Crystal record: AuFeV2O8 (P21/m)

The starting structure is that of AgV3O8 (P21/m), with the V on one of its sites replaced by Fe, and Ag replaced by Au.

VASP relaxed the atoms and the lattice in PBE+U, with PBE PAW potentials (O, V_pv, Fe_pv, Au), a 520 eV cutoff, Gaussian smearing of 0.05 eV, U = 3.25 eV on V d, U = 5.3 eV on Fe d and 4×6×2 k-points along the computed cell's own vectors. r2SCAN was run once at that geometry, with no U, from the same starting spins. The spins are collinear and spin–orbit coupling is left out, so no moment has an orbital part. An atom's moment is the part within a sphere round it, so the atoms' moments needn't add up to the cell's. In a test, such moments on V to Ni lay typically 0.2 to 0.4 μB from measured ordered moments. In a test, a search of spin orders like the one below ended with antiparallel spins for three in four known antiferromagnets, and with parallel ones for seven in eight ferromagnets.

Computing times, on virtual CPUs of a shared server
Method | k-points | Work | Runs | Total CPU time
PBE+U (VASP) | 4×6×2 | 1 cell of 24 atoms, relaxed | 7 | 10 h
r2SCAN (VASP) | 4×6×2 | 1 cell of 24 atoms, fixed geometry | 1 | 2.1 h
A total includes any relaxation, mostly from another method's geometry, and further runs for band edges, spin states, other properties or references, whose cells and meshes can differ.

In a metal, r2SCAN tends to overstate moments. The PBE+U formation energy is against the pure elements, each relaxed by the same method but with no U on V or Fe. It includes the fitted corrections of Wang et al. (2021) that the Materials Project uses: −0.687 eV for each O, −1.700 eV for each V and −2.256 eV for each Fe. In a test on known compounds, such values lay typically 0.05 eV per atom from measured enthalpies, and over 0.18 in one case of ten. It doesn't show whether the crystal is stable against other compounds.

Net spin moment of the 24-atom cell: PBE+U gives 0.00 μB, r2SCAN gives 0.00 μB
Formation energy: PBE+U gives −1.672 eV/atom
Volume: PBE+U gives 12.22 Å³ per atom

In PBE+U the state given has antiparallel spins that cancel, and no gap or one of under 0.1 eV. Its spins started with sizes of 5 μB on Fe. The crystal was first relaxed from a start with parallel spins, and one other pattern of signs was then tried at that geometry. That lay 14 meV per atom of Fe below the first state, so it was relaxed in its turn and is the one given. The first had parallel spins, with a net moment of 9.99 μB for this cell. An order that wasn't tried may lie lower. The relaxation kept the symmetry of the atoms and their starting spins. Any distortions of under 0.02 Å were then averaged out.

The crystal is monoclinic (P21/m). Its 24-atom cell in JSON:
{"lattice_angstrom": [[6.5461, 0.0, -0.0167], [0.0, 3.7943, 0.0], [-3.2374, 0.0, 11.8129]], "species": ["O", "O", "O", "O", "O", "O", "O", "O", "O", "O", "O", "O", "O", "O", "O", "O", "V", "V", "V", "V", "Fe", "Fe", "Au", "Au"], "fractional": [[0.5578, 0.25, 0.7008], [0.6734, 0.25, 0.1409], [0.3626, 0.25, 0.4691], [0.7816, 0.25, 0.3839], [0.1294, 0.25, 0.1764], [0.0795, 0.25, 0.929], [0.9332, 0.25, 0.6738], [0.681, 0.25, 0.9213], [0.319, 0.75, 0.0787], [0.8706, 0.75, 0.8236], [0.0668, 0.75, 0.3262], [0.9205, 0.75, 0.071], [0.2184, 0.75, 0.6161], [0.6374, 0.75, 0.5309], [0.3266, 0.75, 0.8591], [0.4422, 0.75, 0.2992], [0.8393, 0.25, 0.0634], [0.8043, 0.25, 0.7983], [0.1607, 0.75, 0.9366], [0.1957, 0.75, 0.2017], [0.6828, 0.25, 0.529], [0.3172, 0.75, 0.471], [0.2384, 0.25, 0.6747], [0.7616, 0.75, 0.3253]]}

Spin moments in μB, in the same order of atoms:
PBE+U: 0.01 0.00 −0.08 0.09 0.00 0.00 0.04 0.00 0.00 0.00 −0.04 0.00 −0.09 0.08 0.00 −0.01 0.00 0.06 0.00 −0.06 4.26 −4.26 0.00 0.00
r2SCAN: 0.02 0.00 −0.11 0.13 0.00 0.00 0.07 0.00 0.00 0.00 −0.07 0.00 −0.13 0.11 0.00 −0.02 0.00 0.10 0.00 −0.10 3.97 −3.97 0.03 −0.03